Monoclinic CuV2Te4 from first principles

This crystal was derived from MgV2Se4 (C2/m) by replacing Se by Te, then replacing Mg by Cu.

How was it computed?
The geometry is from r2SCAN (500 eV cutoff) under symmetry constraints. Values from the hybrid HSE06 and PBEsol follow a separate relaxation.

Computing times, on virtual CPUs of a shared AMD EPYC server
Method | k-points | One run
r2SCAN | 9×6×9 | 3.8 min on 4 CPUs
PBEsol | 9×6×9 | 2 min on 2 CPUs
r2SCAN+rVV10 | 9×6×9 | 2.8 min on 2 CPUs
HSE06 | 9×6×9 | 2.1 min on 16 CPUs
HSE12 | 9×6×9 | 2.1 min on 16 CPUs
PBEsol+DMFT (w2dynamics) | 8×6×8 | not given
One run is the wall time to compute the 7-atom cell from scratch, at fixed geometry with those k-points, plus any analysis of its bands, orbitals and charges, which differs between methods. DMFT's k-points and times are for primitive cells, which can have fewer atoms, and one run covers its bands and all the iterations of its loop.

r2SCAN tends to overstate a metal's moments. HSE06 tends to make a metal's bands too wide and its moments too large, so a GGA is often nearer to measurement. The density of states is a broadened average over interpolated bands, and can be 20% or more from the value at the Fermi level itself. Bulk CuV2Te4 was computed with parallel spins. At its relaxed geometry under PBEsol, the lower of two antiparallel starts ends within 15 meV per magnetic atom, so the true order is left open. That test may not hold for r2SCAN, which finds much larger moments.

Where are the atoms?
The crystal is monoclinic (C2/m). Its primitive cell in POSCAR format:
CuV2Te4
1.0
0 3.9664 0
-2.7954 0 6.0964
7.0474 -1.9832 -0.4452
Cu V Te
1 2 4
Direct
0 0 0
0.2534 0.2949 0.5069
0.7466 0.7051 0.4931
0.1114 0.4499 0.2229
0.8886 0.5501 0.7771
0.3602 0.0252 0.7204
0.6398 0.9748 0.2796

What does the calculation predict?
Property | r2SCAN | HSE06 | PBEsol
Formation energy (eV/atom) | −0.404 | −0.549 | −0.234
Spin moment per atom (μB) | 0.55 | 0.56 | 0.49
Volume per atom (Å³) | 23.64 | 23.50 | 22.09
Density of states at E_F (states/eV per atom) | 0.41 | 0.28 | 0.68

It has no band gap in r2SCAN, and the states at the Fermi level are mainly V d and Te p. It has none in HSE06 or HSE12 either. Dynamical mean-field theory (PBEsol+DMFT in w2dynamics; U = 4.9 eV and J = 0.64 eV on V d; a static U of 2 eV on Te p) describes the paramagnet at 600 K. Such results depend on U and J, and some true Mott insulators stay metals. The paramagnet is a bad metal, in which d electrons of V scatter too strongly to form quasiparticles, so it has no mass enhancement. It has unscreened d moments of up to 2.2 μB.

What is known of its stability?
At 0 K, r2SCAN finds no imaginary vibration at the zone centre, though the machine-learned potential MACE-MPA-0 finds it unstable, with imaginary vibration in a supercell of 28 atoms (down to 26i cm⁻¹).